Relaxed structures: Pb5CdSe3Te3

One point defect at a time was put into Pb5CdSe3Te3: Se-on-Te antisite (next to 1 Cd and 5 Pb); Te-on-Pb antisite (next to 5 Se and 1 Te). The perfect cell has 24 atoms. Its lattice was held, and the atoms relaxed.

Pb5CdSe3Te3 (P1), relaxed in PBEsol:
24
Lattice="0 -8.7586 0 2.5447 4.3793 -7.1506 8.8534 -2.1897 7.1319" pbc="T T T"
Pb 3.903 -2.191 -5.363
Pb 3.903 2.189 -5.363
Se 4.969 -4.379 -3.526
Se 4.969 0 -3.526
Te 1.489 -6.574 -3.364
Te 1.489 -2.195 -3.364
Pb 6.227 -2.187 -1.889
Pb 6.227 2.193 -1.889
Cd 2.731 -4.379 -1.67
Cd 2.731 0.001 -1.67
Se 3.768 -6.56 -0.15
Te 0.05 -4.378 -0.098
Se 3.768 -2.181 -0.15
Te 0.05 0.001 -0.098
Te 7.561 -4.382 0.028
Te 7.561 -0.002 0.028
Pb 4.948 -8.766 1.809
Pb 4.948 -4.386 1.809
Pb 8.899 -6.565 1.881
Pb 8.899 -2.186 1.881
Se 6.22 -6.567 3.463
Se 6.22 -2.188 3.463
Pb 7.497 -8.763 5.209
Pb 7.497 -4.383 5.209

A neutral Se-on-Te antisite (next to 1 Cd and 5 Pb) in Pb5CdSe3Te3 (P1), 24-atom cell, relaxed in PBEsol:
24
Lattice="0 -8.7586 0 2.5447 4.3793 -7.1506 8.8534 -2.1897 7.1319" pbc="T T T"
Pb 3.868 -2.252 -5.424
Pb 3.876 2.244 -5.418
Se 4.948 -0.005 -3.608
Se 4.978 -4.373 -3.528
Te 1.504 -6.582 -3.367
Te 1.496 -2.188 -3.365
Pb 6.21 -2.16 -1.911
Pb 6.195 2.166 -1.918
Cd 2.739 -4.376 -1.665
Cd 2.586 0 -1.596
Se 3.758 -6.582 -0.154
Se 3.768 -2.149 -0.165
Te 0.058 -4.377 -0.101
Se 0.046 0.001 -0.077
Te 7.555 -4.386 -0.004
Te 7.569 0.003 0.021
Pb 4.985 -8.745 1.838
Pb 8.908 -6.554 1.852
Pb 4.942 -4.412 1.851
Pb 8.884 -2.195 1.868
Se 6.309 -6.556 3.501
Se 6.225 -2.195 3.466
Pb 7.556 -8.846 5.286
Pb 7.564 -4.307 5.277

A neutral Te-on-Pb antisite (next to 5 Se and 1 Te) in Pb5CdSe3Te3 (P1), 24-atom cell, relaxed in PBEsol:
24
Lattice="0 -8.7586 0 2.5447 4.3793 -7.1506 8.8534 -2.1897 7.1319" pbc="T T T"
Pb 3.875 -2.131 -5.373
Pb 4.034 2.211 -5.43
Se 5.234 -4.3 -3.692
Se 5.023 0.023 -3.484
Te 1.392 -2.026 -3.42
Te 1.644 -6.553 -3.31
Pb 6.311 -2.193 -1.916
Pb 6.206 2.214 -1.899
Cd 2.367 -4.289 -1.837
Cd 2.757 -0.151 -1.623
Se 3.748 -2.634 -0.372
Te 0.104 -8.705 -0.007
Se 3.842 -6.948 0.043
Te 11.338 -2.111 -0.036
Te 7.627 -4.37 0.065
Te 7.445 0.089 0.09
Te 4.84 -0.055 1.726
Pb 4.973 -4.41 1.832
Pb 8.911 -6.585 1.936
Pb 8.777 -2.117 1.853
Se 6.121 -2.121 3.455
Se 6.395 -6.443 3.62
Pb 7.532 -8.725 5.201
Pb 7.427 -4.309 5.222
